Relaxed structures: Rb2N3I

In Rb2N3I, one I atom in 8 was replaced by Se, Br or Te. All runs used one cell of 48 atoms, in which the atoms and the lattice relaxed.

Rb2N3I (P4/mbm), relaxed in r2SCAN+D3(BJ)-ATM (our DFT code):
{"group": "P4/mbm", "cell": {"a": 6.25, "c": 7.983}, "sites": [["I", "2d", 0, 0.5, 0], ["N", "2c", 0, 0.5, 0.5], ["N", "4h", 0.1331, 0.3669, 0.5], ["Rb", "4e", 0, 0, 0.2633]]}

Rb2N3I (P4/mbm), relaxed in TPSSh (VASP):
{"group": "P4/mbm", "cell": {"a": 6.38, "c": 8.244}, "sites": [["I", "2d", 0, 0.5, 0], ["N", "2c", 0, 0.5, 0.5], ["N", "4h", 0.131, 0.369, 0.5], ["Rb", "4e", 0, 0, 0.2639]]}

Se substituting for I in Rb2N3I (P4/mbm), 1 in 8, spin-polarized, relaxed in HSE06 (our DFT code):
{"group": "Fmmm", "cell": {"a": 16.379, "b": 17.729, "c": 17.988}, "sites": [["I", "4a", 0, 0, 0], ["I", "8c", 0, 0.25, 0.25], ["I", "8h", 0, 0.2405, 0.5], ["I", "8i", 0, 0, 0.2474], ["N", "8d", 0.25, 0, 0.25], ["N", "8e", 0.25, 0.25, 0], ["N", "8f", 0.25, 0.25, 0.25], ["N", "8g", 0.2481, 0, 0], ["N", "16j", 0.25, 0.25, 0.065], ["N", "16k", 0.25, 0.1841, 0.25], ["N", "16n", 0.2492, 0, 0.185], ["N", "16o", 0.2481, 0.0659, 0], ["Rb", "32p", 0.1318, 0.1214, 0.3752], ["Rb", "32p", 0.1321, 0.1264, 0.1251], ["Se", "4b", 0, 0, 0.5]]}

Se substituting for I in Rb2N3I (P4/mbm), 1 in 8, spin-polarized, relaxed in PBEsol (our DFT code):
{"group": "Fmmm", "cell": {"a": 15.997, "b": 17.338, "c": 17.656}, "sites": [["I", "4a", 0, 0, 0], ["I", "8c", 0, 0.25, 0.25], ["I", "8h", 0, 0.239, 0.5], ["I", "8i", 0, 0, 0.2473], ["N", "8d", 0.25, 0, 0.25], ["N", "8e", 0.25, 0.25, 0], ["N", "8f", 0.25, 0.25, 0.25], ["N", "8g", 0.2473, 0, 0], ["N", "16j", 0.25, 0.25, 0.0669], ["N", "16k", 0.25, 0.1818, 0.25], ["N", "16n", 0.2484, 0, 0.1831], ["N", "16o", 0.2474, 0.0682, 0], ["Rb", "32p", 0.1314, 0.1206, 0.3754], ["Rb", "32p", 0.1316, 0.1267, 0.1253], ["Se", "4b", 0, 0, 0.5]]}

Se substituting for I in Rb2N3I (P4/mbm), 1 in 8, spin-polarized, relaxed in r2SCAN (our DFT code):
{"group": "Fmmm", "cell": {"a": 16.165, "b": 17.564, "c": 17.834}, "sites": [["I", "4a", 0, 0, 0], ["I", "8c", 0, 0.25, 0.25], ["I", "8h", 0, 0.2409, 0.5], ["I", "8i", 0, 0, 0.2478], ["N", "8d", 0.25, 0, 0.25], ["N", "8e", 0.25, 0.25, 0], ["N", "8f", 0.25, 0.25, 0.25], ["N", "8g", 0.248, 0, 0], ["N", "16j", 0.25, 0.25, 0.066], ["N", "16k", 0.25, 0.183, 0.25], ["N", "16n", 0.2486, 0, 0.1841], ["N", "16o", 0.248, 0.067, 0], ["Rb", "32p", 0.1318, 0.1212, 0.3752], ["Rb", "32p", 0.1319, 0.1265, 0.125], ["Se", "4b", 0, 0, 0.5]]}

Se substituting for I in Rb2N3I (P4/mbm), 1 in 8, spin-polarized, relaxed in r2SCAN+D3(BJ)-ATM (our DFT code):
{"group": "Fmmm", "cell": {"a": 16.006, "b": 17.458, "c": 17.724}, "sites": [["I", "4a", 0, 0, 0], ["I", "8c", 0, 0.25, 0.25], ["I", "8h", 0, 0.2412, 0.5], ["I", "8i", 0, 0, 0.2481], ["N", "8d", 0.25, 0, 0.25], ["N", "8e", 0.25, 0.25, 0], ["N", "8f", 0.25, 0.25, 0.25], ["N", "8g", 0.2479, 0, 0], ["N", "16j", 0.25, 0.25, 0.0664], ["N", "16k", 0.25, 0.1826, 0.25], ["N", "16n", 0.2483, 0, 0.1837], ["N", "16o", 0.2479, 0.0674, 0], ["Rb", "32p", 0.1314, 0.1265, 0.125], ["Rb", "32p", 0.1316, 0.1212, 0.3752], ["Se", "4b", 0, 0, 0.5]]}

Se substituting for I in Rb2N3I (P4/mbm), 1 in 8, spin-polarized, relaxed in TPSSh (VASP):
{"group": "Fmmm", "cell": {"a": 16.509, "b": 17.846, "c": 18.105}, "sites": [["I", "4a", 0, 0, 0], ["I", "8c", 0, 0.25, 0.25], ["I", "8h", 0, 0.2393, 0.5], ["I", "8i", 0, 0, 0.2475], ["N", "8d", 0.25, 0, 0.25], ["N", "8e", 0.25, 0.25, 0], ["N", "8f", 0.25, 0.25, 0.25], ["N", "8g", 0.2479, 0, 0], ["N", "16j", 0.25, 0.25, 0.0653], ["N", "16k", 0.25, 0.1838, 0.25], ["N", "16n", 0.2494, 0, 0.1847], ["N", "16o", 0.2479, 0.0662, 0], ["Rb", "32p", 0.1316, 0.1211, 0.3752], ["Rb", "32p", 0.1321, 0.1265, 0.1252], ["Se", "4b", 0, 0, 0.5]]}

Br substituting for I in Rb2N3I (P4/mbm), 1 in 8, relaxed in HSE06 (our DFT code):
{"group": "Fmmm", "cell": {"a": 16.294, "b": 17.876, "c": 17.878}, "sites": [["Br", "4b", 0, 0, 0.5], ["I", "4a", 0, 0, 0], ["I", "8c", 0, 0.25, 0.25], ["I", "8h", 0, 0.2492, 0.5], ["I", "8i", 0, 0, 0.251], ["N", "8d", 0.25, 0, 0.25], ["N", "8e", 0.25, 0.25, 0], ["N", "8f", 0.25, 0.25, 0.25], ["N", "8g", 0.2492, 0, 0.5], ["N", "16j", 0.25, 0.25, 0.0654], ["N", "16k", 0.25, 0.1846, 0.25], ["N", "16n", 0.2493, 0, 0.3154], ["N", "16o", 0.2492, 0.0654, 0.5], ["Rb", "32p", 0.1301, 0.1232, 0.3769], ["Rb", "32p", 0.1325, 0.1255, 0.1256]]}

Br substituting for I in Rb2N3I (P4/mbm), 1 in 8, relaxed in PBEsol (our DFT code):
{"group": "Fmmm", "cell": {"a": 15.892, "b": 17.532, "c": 17.532}, "sites": [["Br", "4b", 0, 0, 0.5], ["I", "4a", 0, 0, 0], ["I", "8c", 0, 0.25, 0.25], ["I", "8h", 0, 0.2491, 0.5], ["I", "8i", 0, 0, 0.2509], ["N", "8d", 0.25, 0, 0.25], ["N", "8e", 0.25, 0.25, 0], ["N", "8f", 0.25, 0.25, 0.25], ["N", "8g", 0.2499, 0, 0.5], ["N", "16j", 0.25, 0.25, 0.1826], ["N", "16k", 0.25, 0.0674, 0.25], ["N", "16n", 0.25, 0, 0.4326], ["N", "16o", 0.2493, 0.1826, 0.5], ["Rb", "32p", 0.1298, 0.1231, 0.3769], ["Rb", "32p", 0.1319, 0.1255, 0.1255]]}

Br substituting for I in Rb2N3I (P4/mbm), 1 in 8, relaxed in r2SCAN (our DFT code):
{"group": "Fmmm", "cell": {"a": 16.059, "b": 17.726, "c": 17.73}, "sites": [["Br", "4b", 0, 0, 0.5], ["I", "4a", 0, 0, 0], ["I", "8c", 0, 0.25, 0.25], ["I", "8h", 0, 0.2492, 0.5], ["I", "8i", 0, 0, 0.2508], ["N", "8d", 0.25, 0, 0.25], ["N", "8e", 0.25, 0.25, 0], ["N", "8f", 0.25, 0.25, 0.25], ["N", "8g", 0.2497, 0, 0.5], ["N", "16j", 0.25, 0.25, 0.0664], ["N", "16k", 0.25, 0.1836, 0.25], ["N", "16n", 0.2493, 0, 0.3164], ["N", "16o", 0.2497, 0.0664, 0.5], ["Rb", "32p", 0.1301, 0.1231, 0.3769], ["Rb", "32p", 0.1323, 0.1255, 0.1255]]}

Br substituting for I in Rb2N3I (P4/mbm), 1 in 8, relaxed in r2SCAN+D3(BJ)-ATM (our DFT code):
{"group": "Fmmm", "cell": {"a": 15.904, "b": 17.617, "c": 17.62}, "sites": [["Br", "4b", 0, 0, 0.5], ["I", "4a", 0, 0, 0], ["I", "8c", 0, 0.25, 0.25], ["I", "8h", 0, 0.249, 0.5], ["I", "8i", 0, 0, 0.2509], ["N", "8d", 0.25, 0, 0.25], ["N", "8e", 0.25, 0.25, 0], ["N", "8f", 0.25, 0.25, 0.25], ["N", "8g", 0.25, 0, 0.5], ["N", "16j", 0.25, 0.25, 0.0668], ["N", "16k", 0.25, 0.1832, 0.25], ["N", "16n", 0.2495, 0, 0.3168], ["N", "16o", 0.2499, 0.0668, 0], ["Rb", "32p", 0.1298, 0.123, 0.377], ["Rb", "32p", 0.1318, 0.1255, 0.1255]]}

Br substituting for I in Rb2N3I (P4/mbm), 1 in 8, relaxed in TPSSh (VASP):
{"group": "Fmmm", "cell": {"a": 16.416, "b": 17.99, "c": 17.992}, "sites": [["Br", "4b", 0, 0, 0.5], ["I", "4a", 0, 0, 0], ["I", "8c", 0, 0.25, 0.25], ["I", "8h", 0, 0.2494, 0.5], ["I", "8i", 0, 0, 0.2506], ["N", "8d", 0.25, 0, 0.25], ["N", "8e", 0.25, 0.25, 0], ["N", "8f", 0.25, 0.25, 0.25], ["N", "8g", 0.2494, 0, 0.5], ["N", "16j", 0.25, 0.25, 0.0657], ["N", "16k", 0.25, 0.1843, 0.25], ["N", "16n", 0.2492, 0, 0.3157], ["N", "16o", 0.2494, 0.0657, 0.5], ["Rb", "32p", 0.1301, 0.1233, 0.3767], ["Rb", "32p", 0.1324, 0.1255, 0.1255]]}

Te substituting for I in Rb2N3I (P4/mbm), 1 in 8, spin-polarized, relaxed in HSE06 (our DFT code):
{"group": "Fmmm", "cell": {"a": 16.459, "b": 17.751, "c": 18.056}, "sites": [["I", "4a", 0, 0, 0], ["I", "8c", 0, 0.25, 0.25], ["I", "8h", 0, 0.2392, 0.5], ["I", "8i", 0, 0, 0.2459], ["N", "8d", 0.25, 0, 0.25], ["N", "8e", 0.25, 0.25, 0], ["N", "8f", 0.25, 0.25, 0.25], ["N", "8g", 0.247, 0, 0], ["N", "16j", 0.25, 0.25, 0.0647], ["N", "16k", 0.25, 0.1842, 0.25], ["N", "16n", 0.2485, 0, 0.1853], ["N", "16o", 0.2471, 0.0659, 0], ["Rb", "32p", 0.1317, 0.1261, 0.1246], ["Rb", "32p", 0.1337, 0.1228, 0.3733], ["Te", "4b", 0, 0, 0.5]]}

Te substituting for I in Rb2N3I (P4/mbm), 1 in 8, spin-polarized, relaxed in PBEsol (our DFT code):
{"group": "Fmmm", "cell": {"a": 16.096, "b": 17.357, "c": 17.712}, "sites": [["I", "4a", 0, 0, 0], ["I", "8c", 0, 0.25, 0.25], ["I", "8h", 0, 0.2375, 0.5], ["I", "8i", 0, 0, 0.2465], ["N", "8d", 0.25, 0, 0.25], ["N", "8e", 0.25, 0.25, 0], ["N", "8f", 0.25, 0.25, 0.25], ["N", "8g", 0.2465, 0, 0], ["N", "16j", 0.25, 0.25, 0.0667], ["N", "16k", 0.25, 0.1819, 0.25], ["N", "16n", 0.2472, 0, 0.1833], ["N", "16o", 0.2466, 0.0681, 0], ["Rb", "32p", 0.1313, 0.1263, 0.1248], ["Rb", "32p", 0.1334, 0.1223, 0.3734], ["Te", "4b", 0, 0, 0.5]]}

Te substituting for I in Rb2N3I (P4/mbm), 1 in 8, spin-polarized, relaxed in r2SCAN (our DFT code):
{"group": "Fmmm", "cell": {"a": 16.241, "b": 17.587, "c": 17.906}, "sites": [["I", "4a", 0, 0, 0], ["I", "8c", 0, 0.25, 0.25], ["I", "8h", 0, 0.2401, 0.5], ["I", "8i", 0, 0, 0.2466], ["N", "8d", 0.25, 0, 0.25], ["N", "8e", 0.25, 0.25, 0], ["N", "8f", 0.25, 0.25, 0.25], ["N", "8g", 0.2471, 0, 0], ["N", "16j", 0.25, 0.25, 0.0657], ["N", "16k", 0.25, 0.1831, 0.25], ["N", "16n", 0.2479, 0, 0.1843], ["N", "16o", 0.2472, 0.0669, 0], ["Rb", "32p", 0.1316, 0.1263, 0.1245], ["Rb", "32p", 0.1338, 0.1226, 0.3731], ["Te", "4b", 0, 0, 0.5]]}

Te substituting for I in Rb2N3I (P4/mbm), 1 in 8, spin-polarized, relaxed in r2SCAN+D3(BJ)-ATM (our DFT code):
{"group": "Fmmm", "cell": {"a": 16.077, "b": 17.483, "c": 17.799}, "sites": [["I", "4a", 0, 0, 0], ["I", "8c", 0, 0.25, 0.25], ["I", "8h", 0, 0.2403, 0.5], ["I", "8i", 0, 0, 0.2472], ["N", "8d", 0.25, 0, 0.25], ["N", "8e", 0.25, 0.25, 0], ["N", "8f", 0.25, 0.25, 0.25], ["N", "8g", 0.247, 0, 0], ["N", "16j", 0.25, 0.25, 0.0661], ["N", "16k", 0.25, 0.1827, 0.25], ["N", "16n", 0.2474, 0, 0.184], ["N", "16o", 0.2471, 0.0673, 0], ["Rb", "32p", 0.1311, 0.1263, 0.1245], ["Rb", "32p", 0.1336, 0.1227, 0.3732], ["Te", "4b", 0, 0, 0.5]]}

Te substituting for I in Rb2N3I (P4/mbm), 1 in 8, spin-polarized, relaxed in TPSSh (VASP):
{"group": "Fmmm", "cell": {"a": 16.589, "b": 17.858, "c": 18.181}, "sites": [["I", "4a", 0, 0, 0], ["I", "8c", 0, 0.25, 0.25], ["I", "8h", 0, 0.2374, 0.5], ["I", "8i", 0, 0, 0.2457], ["N", "8d", 0.25, 0, 0.25], ["N", "8e", 0.25, 0.25, 0], ["N", "8f", 0.25, 0.25, 0.25], ["N", "8g", 0.2467, 0, 0], ["N", "16j", 0.25, 0.25, 0.065], ["N", "16k", 0.25, 0.1838, 0.25], ["N", "16n", 0.2485, 0, 0.185], ["N", "16o", 0.2467, 0.0662, 0], ["Rb", "32p", 0.1318, 0.1262, 0.1247], ["Rb", "32p", 0.1335, 0.1223, 0.3734], ["Te", "4b", 0, 0, 0.5]]}
